Relaxed structures: Hf3TiN4

The amount of Zr in Hf3TiN4 was varied, by putting it in place of one Hf atom (site 2 of 2) in cells of 32 and 16 atoms. In each cell the atoms and the lattice relaxed.

Zr substituting for Hf (site 2 of 2) in Hf3TiN4 (Cmmm), 8.33% Zr, relaxed in r2SCAN (VASP):
{"group": "Fmmm", "cell": {"a": 6.317, "b": 12.606, "c": 17.849}, "sites": [["Hf", "4b", 0, 0, 0.5], ["Hf", "8c", 0, 0.25, 0.25], ["Hf", "32p", 0.249, 0.1244, 0.1245], ["N", "8i", 0, 0, 0.1279], ["N", "8i", 0, 0, 0.3745], ["N", "16k", 0.25, 0.1245, 0.25], ["N", "16m", 0, 0.2496, 0.3752], ["N", "16o", 0.244, 0.1286, 0.5], ["Ti", "8h", 0, 0.2475, 0], ["Ti", "8i", 0, 0, 0.2502], ["Zr", "4a", 0, 0, 0]]}

Zr substituting for Hf (site 2 of 2) in Hf3TiN4 (Cmmm), 8.33% Zr, relaxed in PBEsol (Quantum ESPRESSO):
{"group": "Fmmm", "cell": {"a": 6.282, "b": 12.553, "c": 17.761}, "sites": [["Hf", "4b", 0, 0, 0.5], ["Hf", "8c", 0, 0.25, 0.25], ["Hf", "32p", 0.2493, 0.1247, 0.1247], ["N", "8i", 0, 0, 0.128], ["N", "8i", 0, 0, 0.3739], ["N", "16k", 0.25, 0.1229, 0.25], ["N", "16m", 0, 0.2498, 0.376], ["N", "16o", 0.2456, 0.1293, 0.5], ["Ti", "8h", 0, 0.2484, 0], ["Ti", "8i", 0, 0, 0.2501], ["Zr", "4a", 0, 0, 0]]}

Zr substituting for Hf (site 2 of 2) in Hf3TiN4 (Cmmm), 16.7% Zr, relaxed in r2SCAN (VASP):
{"group": "Immm", "cell": {"a": 6.306, "b": 6.323, "c": 8.925}, "sites": [["Hf", "2d", 0, 0.5, 0], ["Hf", "8k", 0.25, 0.25, 0.25], ["N", "4i", 0, 0, 0.2555], ["N", "4j", 0, 0.5, 0.2512], ["N", "8n", 0.2433, 0.2458, 0.5], ["Ti", "2b", 0, 0.5, 0.5], ["Ti", "2c", 0, 0, 0.5], ["Zr", "2a", 0, 0, 0]]}

Zr substituting for Hf (site 2 of 2) in Hf3TiN4 (Cmmm), 16.7% Zr, relaxed in PBEsol (Quantum ESPRESSO):
{"group": "Immm", "cell": {"a": 6.276, "b": 6.289, "c": 8.88}, "sites": [["Hf", "2a", 0, 0, 0], ["Hf", "8k", 0.25, 0.25, 0.25], ["N", "4i", 0, 0, 0.2525], ["N", "4j", 0, 0.5, 0.2558], ["N", "8n", 0.2418, 0.2531, 0.5], ["Ti", "2b", 0, 0.5, 0.5], ["Ti", "2c", 0, 0, 0.5], ["Zr", "2d", 0, 0.5, 0]]}
